Relaxed structures: In4Al2P3Sb3

In In4Al2P3Sb3, every Al atom was replaced by B or Ga. Each began in the structure of In4Al2P3Sb3, and the atoms and the lattice relaxed within its symmetry.

In4B2P3Sb3 (P3m1), relaxed in PBE (CP2K):
{"group": "P3m1", "cell": {"a": 4.129, "c": 20.692}, "sites": [["B", "1a", 0, 0, 0.5225], ["B", "1c", "2/3", "1/3", 0.6684], ["In", "1a", 0, 0, 0.9781], ["In", "1b", "1/3", "2/3", 0.3501], ["In", "1b", "1/3", "2/3", 0.8088], ["In", "1c", "2/3", "1/3", 0.1816], ["P", "1b", "1/3", "2/3", 0.9335], ["P", "1c", "2/3", "1/3", 0.3048], ["P", "1c", "2/3", "1/3", 0.7636], ["Sb", "1a", 0, 0, 0.1161], ["Sb", "1a", 0, 0, 0.6335], ["Sb", "1b", "1/3", "2/3", 0.4891]]}

In4Ga2P3Sb3 (P3m1), relaxed in PBEsol (VASP):
{"group": "P3m1", "cell": {"a": 4.285, "c": 21.048}, "sites": [["Ga", "1a", 0, 0, 0.5087], ["Ga", "1c", "2/3", "1/3", 0.6769], ["In", "1a", 0, 0, 0.9844], ["In", "1b", "1/3", "2/3", 0.3316], ["In", "1b", "1/3", "2/3", 0.826], ["In", "1c", "2/3", "1/3", 0.1738], ["P", "1b", "1/3", "2/3", 0.9475], ["P", "1c", "2/3", "1/3", 0.2941], ["P", "1c", "2/3", "1/3", 0.7889], ["Sb", "1a", 0, 0, 0.1182], ["Sb", "1a", 0, 0, 0.6341], ["Sb", "1b", "1/3", "2/3", 0.4658]]}

In4Ga2P3Sb3 (P3m1), relaxed in PBE (CP2K):
{"group": "P3m1", "cell": {"a": 4.364, "c": 21.422}, "sites": [["Ga", "1a", 0, 0, 0.509], ["Ga", "1c", "2/3", "1/3", 0.6769], ["In", "1a", 0, 0, 0.9843], ["In", "1b", "1/3", "2/3", 0.3316], ["In", "1b", "1/3", "2/3", 0.826], ["In", "1c", "2/3", "1/3", 0.1736], ["P", "1b", "1/3", "2/3", 0.9473], ["P", "1c", "2/3", "1/3", 0.2939], ["P", "1c", "2/3", "1/3", 0.7887], ["Sb", "1a", 0, 0, 0.1184], ["Sb", "1a", 0, 0, 0.6343], ["Sb", "1b", "1/3", "2/3", 0.466]]}

In4Ga2P3Sb3 (P3m1), held on the lattice of In4Al2P3Sb3, relaxed in PBEsol (VASP):
{"group": "P3m1", "cell": {"a": 4.298, "c": 21.082}, "sites": [["Ga", "1a", 0, 0, 0.5087], ["Ga", "1c", "2/3", "1/3", 0.6769], ["In", "1a", 0, 0, 0.9844], ["In", "1b", "1/3", "2/3", 0.3315], ["In", "1b", "1/3", "2/3", 0.8259], ["In", "1c", "2/3", "1/3", 0.1737], ["P", "1b", "1/3", "2/3", 0.9475], ["P", "1c", "2/3", "1/3", 0.2941], ["P", "1c", "2/3", "1/3", 0.7889], ["Sb", "1a", 0, 0, 0.1183], ["Sb", "1a", 0, 0, 0.6342], ["Sb", "1b", "1/3", "2/3", 0.4659]]}

In4Ga2P3Sb3 (P3m1), held on the lattice of In4Al2P3Sb3, relaxed in PBE (CP2K):
{"group": "P3m1", "cell": {"a": 4.365, "c": 21.402}, "sites": [["Ga", "1a", 0, 0, 0.5089], ["Ga", "1c", "2/3", "1/3", 0.6769], ["In", "1a", 0, 0, 0.9843], ["In", "1b", "1/3", "2/3", 0.3315], ["In", "1b", "1/3", "2/3", 0.8259], ["In", "1c", "2/3", "1/3", 0.1735], ["P", "1b", "1/3", "2/3", 0.9473], ["P", "1c", "2/3", "1/3", 0.2939], ["P", "1c", "2/3", "1/3", 0.7888], ["Sb", "1a", 0, 0, 0.1185], ["Sb", "1a", 0, 0, 0.6344], ["Sb", "1b", "1/3", "2/3", 0.466]]}
